Computed properties of Ca2InTaO6 (I4/m)

Ca2InTaO6 was built from Sr2GaTaO6 (I4/m) by replacing Ga by In, then replacing Sr by Ca.

How was it computed?
VASP relaxed the cell in r2SCAN, with PBE PAW potentials (O, Ca_sv, In_d, Ta_pv), a 520 eV cutoff, Gaussian smearing of 0.02 eV. That geometry also served for the hybrid HSE06@PBE (GPAW).

Computing times, on virtual CPUs of a shared Intel Xeon server
Method | k-points | One run
r2SCAN (VASP) | 6×6×6 | not given
LAK (VASP) | 6×6×6 | not given
HSE06@PBE (GPAW) | 3×3×3 | 4.4 min on 2 CPUs
One run is the wall time to compute the 10-atom cell from scratch, at fixed geometry with those k-points, plus any analysis of its bands, orbitals and charges, which differs between methods.

A machine-learned potential finds that this structure, once disturbed, distorts and gains at least 66 meV per atom.

Where are the atoms?
The crystal is tetragonal (I4/m). Its primitive cell in JSON:
{"lattice_angstrom": [[-2.8021, 2.8021, 4.0673], [2.8021, -2.8021, 4.0673], [2.8021, 2.8021, -4.0673]], "species": ["O", "O", "O", "O", "O", "O", "In", "Ca", "Ca", "Ta"], "fractional": [[0.8132, 0.6652, 0.4784], [0.6652, 0.1868, 0.852], [0.3348, 0.8132, 0.148], [0.1868, 0.3348, 0.5216], [0.258, 0.258, 0.0], [0.742, 0.742, 0.0], [0.0, 0.0, 0.0], [0.75, 0.25, 0.5], [0.25, 0.75, 0.5], [0.5, 0.5, 0.0]]}

What does the calculation predict?
Property | Method and value
Band gap (eV) | r2SCAN gives 4.59, HSE06@PBE gives 5.74
Formation energy (eV/atom) | r2SCAN gives −2.943
Volume per atom (Å³) | r2SCAN gives 12.77
Harmonic-mean electron mass (m_e) | r2SCAN gives 0.702

In r2SCAN the gap is direct; the valence edge is mainly O p; the conduction edge is mainly Ta d and In s. LAK in the program VASP disagrees on the harmonic-mean electron mass, giving 0.439 m_e.

What has been measured?
A sample of this composition has been made, with a cell that fits P21/c (Barnes et al., 2006).

What is known of its stability?
At 0 K, the machine-learned potential MACE-MPA-0 finds it unstable, with imaginary vibration at the zone centre (down to 163i cm⁻¹).